Relaxed structures: NbNi3

One point defect at a time was put into NbNi3: Ni vacancy (site 1 of 2); Ni vacancy (site 2 of 2). The perfect cell has 32 atoms. Its lattice was held, and the atoms relaxed.

A neutral Ni vacancy (site 1 of 2) in NbNi3 (Pmmn), 32-atom cell, relaxed in PBEsol:
{"group": "Imm2", "cell": {"a": 8.391, "b": 10.094, "c": 8.992}, "sites": [["Nb", "4c", 0.2438, 0, 0.1782], ["Nb", "4c", 0.2495, 0.5, 0.1735], ["Nb", "4d", 0, 0.2433, 0.3268], ["Nb", "4d", 0, 0.2497, 0.8235], ["Ni", "2a", 0, 0, 0.8403], ["Ni", "2b", 0, 0.5, 0.3411], ["Ni", "2b", 0, 0.5, 0.843], ["Ni", "4d", 0, 0.1245, 0.5773], ["Ni", "4d", 0, 0.1259, 0.0761], ["Ni", "4d", 0, 0.3737, 0.0819], ["Ni", "4d", 0, 0.3763, 0.5801], ["Ni", "8e", 0.2487, 0.3757, 0.4202], ["Ni", "8e", 0.2493, 0.2489, 0.1594], ["Ni", "8e", 0.2494, 0.3754, 0.9202]]}

A neutral Ni vacancy (site 2 of 2) in NbNi3 (Pmmn), 32-atom cell, relaxed in PBEsol:
31
Lattice="-4.1954 5.0469 -4.496 -4.1954 -5.0469 4.496 -4.1954 5.0469 4.496" pbc="T T T"
Nb -4.205 2.52 -1.572
Ni -6.293 1.238 -0.72
Ni -2.098 1.267 -0.706
Ni -6.293 3.789 -0.724
Ni -6.293 6.311 -0.713
Ni -8.383 1.26 0.733
Ni -4.203 1.26 0.733
Ni -8.398 3.778 0.717
Ni -4.189 3.778 0.717
Ni -8.381 6.305 0.714
Ni -8.395 8.824 0.71
Ni -6.293 2.536 1.381
Nb -6.293 0.023 1.633
Nb -2.098 -0.001 1.563
Nb -6.293 5.051 1.568
Nb -4.186 -2.527 2.924
Nb -8.339 2.497 2.953
Nb -4.247 2.497 2.953
Ni -8.393 0.006 3.084
Ni -4.193 0.006 3.084
Ni -8.404 5.042 3.062
Ni -6.293 -1.276 3.794
Ni -10.489 3.796 3.773
Ni -6.293 3.811 3.767
Ni -8.4 1.258 5.21
Ni -8.387 3.777 5.206
Ni -6.293 2.507 5.831
Ni -10.489 2.542 5.929
Ni -6.293 -2.512 5.983
Nb -6.293 0.039 6.005
Ni -8.378 -0.004 7.558
